Crystal record: La2ScNb (Pmm2)

This crystal was derived from Y2ScNb (Pmm2; itself made from HfZr by substitution) by replacing Y by La.

We optimised the atoms and lattice with plane-wave LDA in VASP, keeping the symmetry. We then ran LAK (VASP) on the result. For comparison we relaxed it with the machine-learned potential PET-OMat-S.

Computing times, on virtual CPUs of a shared server
Method | k-points | One run
LDA (VASP) | 12×8×7 | 2.4 min on 2 CPUs
LAK (VASP) | 12×8×7 | 15 min on 1 CPU
PET-OMat-S | n/a | under 1 s on 1 CPU
One run is the wall time to compute the 4-atom cell from scratch, at fixed geometry with those k-points, plus any analysis of its bands, orbitals and charges, which differs between methods.

A machine-learned potential finds that this structure, once disturbed, distorts and gains at least 127 meV per atom. The density of states is a broadened average over interpolated bands, and can be 20% or more from the value at the Fermi level itself. The Fermi velocity is from interpolated bands, which at times puts it 10 to 20% too low.

{"space_group": "Pmm2 (No. 25)", "abc_angstrom": [3.121, 5.345, 5.858], "angles": [90, 90, 90], "sites": [["Sc", "1c", 0.5, 0, 0.4564], ["La", "1d", 0.5, 0.5, 0.1793], ["La", "1b", 0, 0.5, 0.7145], ["Nb", "1a", 0, 0, 0.9832]]}

Formation energy (eV/atom): LDA gives 0.361, PET-OMat-S gives 0.387
Volume per atom (Å³): LDA gives 24.43, PET-OMat-S gives 27.14
Bulk modulus (GPa): PET-OMat-S gives 46
Density of states at E_F (states/eV per atom): LDA gives 1.32, LAK gives 1.17
Mean Fermi velocity (10⁵ m/s): LDA gives 2.6, LAK gives 2.7

It has no band gap in LDA, and the states at the Fermi level are mainly Nb d, La d and Sc d.

At 0 K, PET-OMat-S finds it unstable, with imaginary vibration in a supercell of 64 atoms (down to 85i cm⁻¹). In LDA it is unstable against its elements.